Crystal record: K2NaUBr6 (Fm-3m)

This crystal was derived from Cs2NaUCl6 (Fm-3m) by replacing Cs by K, then replacing Cl by Br.

How was it computed?
PBEsol: plane-wave DFT (our DFT code), gave the structure
HSE06: hybrid DFT (our DFT code), at the PBEsol geometry

Computing times, on virtual CPUs of a shared AMD EPYC server
Method | k-points | One run
PBEsol (our DFT code) | 4×4×4 | 48 s on 1 CPU
r2SCAN (VASP) | 4×4×4 | not given
HSE06 (our DFT code) | 4×4×4 | 89 s on 16 CPUs
One run is the wall time to compute the 10-atom cell from scratch, at fixed geometry with those k-points, plus any analysis of its bands, orbitals and charges, which differs between methods.

A machine-learned potential finds that this structure, once disturbed, distorts and gains at least 47 meV per atom. The formation energy's elemental references include the Br2 molecule. In compounds of U, Np and Pu the orbital moment opposes the spin and is usually the larger, so a spin moment doesn't compare with a measured moment. Spin-orbit coupling is left out of the properties listed below, though it is strong in a 5f shell. Spin-orbit coupling splits 5f bands by about 1 eV, so the gaps, masses and densities of states of a method without it are rough. PBEsol: Without a Hubbard U, the 5f levels lie too near the Fermi level, and PBEsol's volumes for magnetic 5f compounds are typically 4 to 5% below the measured ones. HSE06: A partly filled 5f shell can settle in one of several states, which need not be the lowest, nor the same in every cell. Bulk K2NaUBr6 was computed with parallel spins. At its relaxed geometry under PBEsol, one antiparallel start ends within 15 meV per magnetic atom, so the true order is left open.

What does the calculation predict?
Band gap (eV): PBEsol gives 0.21, HSE06 gives 2.22
Formation energy (eV/atom): PBEsol gives −1.537
Spin moment per atom (μB): PBEsol gives 0.30, HSE06 gives 0.30
Volume per atom (Å³): PBEsol gives 36.31

The PBEsol gap is so narrow that the bands may be crossed or inverted.

What is known of its stability?
At 0 K, PBEsol finds it unstable, with imaginary vibration at the zone centre (down to 47i cm⁻¹).

Where are the atoms?
data_K2NaUBr6
_symmetry_space_group_name_H-M 'Fm-3m'
_symmetry_Int_Tables_number 225
_cell_length_a 11.324
_cell_length_b 11.324
_cell_length_c 11.324
_cell_angle_alpha 90
_cell_angle_beta 90
_cell_angle_gamma 90
loop_
_atom_site_label
_atom_site_fract_x
_atom_site_fract_y
_atom_site_fract_z
Na1 0 0 0.5
Br1 0 0 0.2507
K1 0.25 0.25 0.25
U1 0 0 0